Crystal record: Co4InSn4Pb3 (Amm2)

Co4InSn4Pb3 was built from CoSn2 (I4/mcm) by making a 1 + 1 superlattice of Sn and In (001) planes, then replacing 75% of the In by Pb in an ordered pattern.

Method
Structure relaxed by r2SCAN in a DFT program. Also run on that structure: the hybrid HSE06. Relaxed separately: PBEsol.

Computing times, on virtual CPUs of a shared AMD EPYC server
Method | k-points | One run
r2SCAN | 6×5×5 | 2.2 min on 1 CPU
PBEsol | 6×5×5 | 84 s on 1 CPU
r2SCAN+rVV10 | 6×5×5 | 1.7 min on 1 CPU
HSE06 | 6×5×5 | 1.8 min on 8 CPUs
One run is the wall time to compute the 12-atom cell from scratch, at fixed geometry with those k-points, plus any analysis of its bands, orbitals and charges, which differs between methods.

The properties listed below are for a state with no moment on Co. HSE06 tends to make a metal's bands too wide and its moments too large, so a GGA is often nearer to measurement. The density of states is a broadened average over interpolated bands, and can be 20% or more from the value at the Fermi level itself.

Properties
Property | Method and value
Formation energy (eV/atom) | r2SCAN gives 0.221, PBEsol gives 0.037
Volume per atom (Å³) | r2SCAN gives 19.02, PBEsol gives 18.63
Density of states within 0.4 eV of E_F (states/eV per atom) | r2SCAN gives 0.67, HSE06 gives 0.40, PBEsol gives 0.74

It has no band gap in r2SCAN, and the states at the Fermi level are mainly Co d. It has none in HSE06 either.

Stability
At 0 K, PBEsol finds no imaginary vibration at the zone centre. In r2SCAN it is unstable against its elements.

Structure
The crystal is orthorhombic (Amm2). Its primitive cell in POSCAR format:
Co4InSn4Pb3
1.0
0 0 5.5377
6.4193 0.0171 0
0.0171 6.4193 0
Co Pb Sn In
4 3 4 1
Direct
0.2646 0.0042 0.9997
0.7354 0.5003 0.4958
0.2646 0.5003 0.4958
0.7354 0.0042 0.9997
0 0.8257 0.3284
0 0.1716 0.6743
0 0.6637 0.8363
0.5 0.338 0.8355
0.5 0.6645 0.162
0.5 0.1701 0.3299
0.5 0.838 0.662
0 0.3195 0.1805